Magnetic moments of Cd2CoGeO5 (P21)

The starting structure is that of Cd3SiO5 (P4/nmm), with the Cd on one of its sites replaced by Co, and Si replaced by Ge.

VASP relaxed the atoms and the lattice in PBE+U, with PBE PAW potentials (O, Co, Ge_d, Cd), a 520 eV cutoff, Gaussian smearing of 0.05 eV, U = 3.32 eV on Co d and 3×3×5 k-points along the computed cell's own vectors. r2SCAN was run once at that geometry, with no U, from the same starting spins. The spins are collinear and spin–orbit coupling is left out, so no moment has an orbital part. An atom's moment is the part within a sphere round it, so the atoms' moments needn't add up to the cell's. In a test, such moments on V to Ni lay typically 0.2 to 0.4 μB from measured ordered moments. In a test, a search of spin orders like the one below ended with antiparallel spins for three in four known antiferromagnets, and with parallel ones for seven in eight ferromagnets.

Computing times, on virtual CPUs of a shared server
Method | k-points | Work | Runs | Total CPU time
PBE+U (VASP) | 3×3×5 | 1 cell of 18 atoms, relaxed | 20 | 7.4 h
r2SCAN (VASP) | 3×3×5 | 1 cell of 18 atoms, fixed geometry | 1 | 63 min
A total includes any relaxation, mostly from another method's geometry, and further runs for band edges, spin states, other properties or references, whose cells and meshes can differ.

The PBE+U formation energy is against the pure elements, each relaxed by the same method but with no U on Co. It includes the fitted corrections of Wang et al. (2021) that the Materials Project uses: −0.687 eV for each O and −1.638 eV for each Co. In a test on known compounds, such values lay typically 0.05 eV per atom from measured enthalpies, and over 0.18 in one case of ten. It doesn't show whether the crystal is stable against other compounds.

The crystal is monoclinic (P21). Its 18-atom cell in JSON:
{"lattice_angstrom": [[6.8841, 0.0, 0.0], [0.0, 6.9316, 0.0646], [0.0, 0.0478, 5.0833]], "species": ["O", "O", "O", "O", "O", "O", "O", "O", "O", "O", "Co", "Co", "Ge", "Ge", "Cd", "Cd", "Cd", "Cd"], "fractional": [[0.0194, 0.4638, 0.3152], [0.5194, 0.033, 0.6814], [0.2934, 0.5013, 0.7894], [0.7102, 0.5072, 0.7905], [0.0036, 0.2051, 0.7945], [0.9975, 0.79, 0.7915], [0.5036, 0.2917, 0.2021], [0.2102, 0.9896, 0.206], [0.4975, 0.7068, 0.2051], [0.7934, 0.9955, 0.2072], [0.0025, 0.4935, 0.9328], [0.5025, 0.0033, 0.0638], [0.0008, 0.9951, 0.9989], [0.5008, 0.5017, 0.9977], [0.2651, 0.231, 0.5129], [0.2084, 0.7098, 0.4497], [0.7651, 0.2658, 0.4836], [0.7084, 0.787, 0.5469]]}

Spin moments in μB, in the same order of atoms:
PBE+U: 0.07 0.07 0.03 0.02 0.03 0.02 0.03 0.02 0.02 0.03 2.72 2.72 0.01 0.01 0.00 0.00 0.00 0.00
r2SCAN: 0.11 0.11 0.04 0.03 0.04 0.03 0.04 0.03 0.03 0.04 2.69 2.69 0.01 0.01 0.00 0.00 0.00 0.00

Net spin moment of the 18-atom cell: PBE+U gives 6.00 μB, r2SCAN gives 6.04 μB
Formation energy: PBE+U gives −1.617 eV/atom
Volume: PBE+U gives 13.47 Å³ per atom

In PBE+U the state given has parallel spins, and a gap at the computed k-points. Its spins started with sizes of 4 μB on Co. The crystal was first relaxed from a start with parallel spins, and one other pattern of signs was then tried at that geometry. The first state was taken further. The other had antiparallel spins that cancel, and lay 6 meV per atom of Co above it. So small a difference leaves the true order open. While the symmetry was kept, the lowest of these states had partly filled d levels and no gap. So it was relaxed again with no symmetry, which lets the d orbitals fill otherwise. That lowered it by 82 meV per atom, and gave the structure and values here. The orders weren't compared again. Any distortions of under 0.02 Å were then averaged out. The crystal started in the space group P4/nmm and ended in P21. That change may belong to this one state at 0 K, and need not be seen in a sample.